Crystal record: Ta2WRu (P4/mmm)

The starting structure is that of NbRu (Pm-3m), with half of the Ru replaced by W and Nb replaced by Ta in one ordered arrangement.

The geometry is from PBEsol (420 eV cutoff) under symmetry constraints. Single-point runs followed with r2SCAN+SOC. Values from the machine-learned potential MACE-MPA-0 follow a separate relaxation.

Computing times, on virtual CPUs of a shared Intel Xeon (Granite Rapids) server
Method | k-points | One run
PBEsol | 12×12×6 | 28 s on 1 CPU
r2SCAN+SOC | 12×12×6 | 4.7 min on 1 CPU
MACE-MPA-0 | n/a | under 1 s on 1 CPU
One run is the wall time to compute the 4-atom cell from scratch, at fixed geometry with those k-points, plus any analysis of its bands, orbitals and charges, which differs between methods.

The density of states is a broadened average over interpolated bands, and can be 20% or more from the value at the Fermi level itself. The Fermi velocity is from interpolated bands, which at times puts it 10 to 20% too low.

Property | PBEsol | r2SCAN+SOC | MACE-MPA-0
Formation energy (eV/atom) | −0.273 | n/a | −0.290
Volume per atom (Å³) | 16.01 | n/a | 16.55
Bulk modulus (GPa) | 270 | n/a | 285
Density of states at E_F (states/eV per atom) | 0.44 | 0.33 | n/a
Shear modulus (GPa) | 108 | n/a | 116
Debye temperature from elasticity (K) | 336 | n/a | 350
Highest phonon at Γ (cm⁻¹) | 209 | n/a | 195
Mean Fermi velocity (10⁵ m/s) | 3.8 | 4.0 | n/a

It has no band gap in PBEsol, and the states at the Fermi level are mainly Ta d, Ru d and W d.

At 0 K, PBEsol finds no imaginary vibration at the zone centre.

The crystal is tetragonal (P4/mmm). Its primitive cell in fractional coordinates:
a, b, c = 3.174, 3.174, 6.356 Å; α, β, γ = 90°, 90°, 90°
Ru 0.5 0.5 0.5
Ta 0 0 0.7508
Ta 0 0 0.2492
W 0.5 0.5 0